Relaxed structures: MgHgZnTe3

In MgHgZnTe3, a fraction x of the Hg atoms was replaced by Cd. Every composition used one cell of 12 atoms with 2 of these sites, and the atoms and the lattice relaxed.

MgHgZnTe3 (started in Imm2), relaxed in AM05 (SIESTA):
{"group": "C2", "cell": {"a": 6.402, "b": 19.213, "c": 4.521, "beta": 134.93}, "sites": [["Hg", "2a", 0, 0.6633, 0], ["Mg", "2a", 0, 0.3372, 0], ["Te", "2b", 0, 0.0753, 0.5], ["Te", "2b", 0, 0.4237, 0.5], ["Te", "2b", 0, 0.7516, 0.5], ["Zn", "2a", 0, 0.9989, 0]]}

Mg2CdHgZn2Te6 (C2), relaxed in r2SCAN (VASP):
{"group": "C2", "cell": {"a": 6.364, "b": 19.251, "c": 6.361, "beta": 90.14}, "sites": [["Cd", "2a", 0, 0.664, 0], ["Hg", "2b", 0, 0.1623, 0.5], ["Mg", "2a", 0, 0.3372, 0], ["Mg", "2b", 0, 0.8371, 0.5], ["Te", "4c", 0.2486, 0.5745, 0.7513], ["Te", "4c", 0.2498, 0.7528, 0.2497], ["Te", "4c", 0.2499, 0.9232, 0.75], ["Zn", "2a", 0, 0.9992, 0], ["Zn", "2b", 0, 0.4992, 0.5]]}

Mg2CdHgZn2Te6 (C2), relaxed in AM05 (SIESTA):
{"group": "C2", "cell": {"a": 6.39, "b": 19.243, "c": 6.389, "beta": 90.13}, "sites": [["Cd", "2a", 0, 0.6627, 0], ["Hg", "2b", 0, 0.164, 0.5], ["Mg", "2a", 0, 0.3369, 0], ["Mg", "2b", 0, 0.8372, 0.5], ["Te", "4c", 0.2485, 0.7514, 0.2488], ["Te", "4c", 0.2495, 0.0753, 0.2503], ["Te", "4c", 0.2496, 0.4236, 0.2499], ["Zn", "2a", 0, 0.9991, 0], ["Zn", "2b", 0, 0.4993, 0.5]]}

MgCdZnTe3 (C2), relaxed in PBEsol (VASP):
{"group": "C2", "cell": {"a": 6.312, "b": 19.136, "c": 4.458, "beta": 134.93}, "sites": [["Cd", "2a", 0, 0.663, 0], ["Mg", "2a", 0, 0.3371, 0], ["Te", "2b", 0, 0.075, 0.5], ["Te", "2b", 0, 0.4239, 0.5], ["Te", "2b", 0, 0.7515, 0.5], ["Zn", "2a", 0, 0.9995, 0]]}

MgCdZnTe3 (C2), relaxed in r2SCAN (VASP):
{"group": "C2", "cell": {"a": 6.356, "b": 19.258, "c": 4.492, "beta": 134.94}, "sites": [["Cd", "2a", 0, 0.6634, 0], ["Mg", "2a", 0, 0.3372, 0], ["Te", "2b", 0, 0.0747, 0.5], ["Te", "2b", 0, 0.423, 0.5], ["Te", "2b", 0, 0.7525, 0.5], ["Zn", "2a", 0, 0.9992, 0]]}

MgCdZnTe3 (C2), relaxed in AM05 (SIESTA):
{"group": "C2", "cell": {"a": 6.382, "b": 19.245, "c": 4.509, "beta": 134.94}, "sites": [["Cd", "2a", 0, 0.6634, 0], ["Mg", "2a", 0, 0.3369, 0], ["Te", "2b", 0, 0.0755, 0.5], ["Te", "2b", 0, 0.4235, 0.5], ["Te", "2b", 0, 0.7512, 0.5], ["Zn", "2a", 0, 0.9995, 0]]}
